Relaxed structures: Ta2NbPN2

In Ta2NbPN2, every N atom was replaced by C, O or As. Each began in the structure of Ta2NbPN2, and the atoms and the lattice relaxed within its symmetry.

Ta2NbPN2 (Pm), relaxed in PBEsol (GPAW):
{"group": "Pm", "cell": {"a": 5.511, "b": 2.971, "c": 5.536, "beta": 119.73}, "sites": [["N", "1a", 0.3881, 0, 0.3971], ["N", "1a", 0.9857, 0, 0.6026], ["Nb", "1b", 0.2822, 0.5, 0.6215], ["P", "1a", 0.6228, 0, 0.9989], ["Ta", "1a", 0.0595, 0, 0.0009], ["Ta", "1b", 0.6617, 0.5, 0.379]]}

Ta2NbPC2 (Pm), held on the lattice of Ta2NbPN2, relaxed in PBEsol (GPAW):
{"group": "Pm", "cell": {"a": 5.511, "b": 2.971, "c": 5.536, "beta": 119.73}, "sites": [["C", "1a", 0.3906, 0, 0.412], ["C", "1a", 0.9775, 0, 0.5891], ["Nb", "1b", 0.2811, 0.5, 0.6268], ["P", "1a", 0.6305, 0, 0.9979], ["Ta", "1a", 0.0657, 0, 0.0014], ["Ta", "1b", 0.6546, 0.5, 0.3728]]}
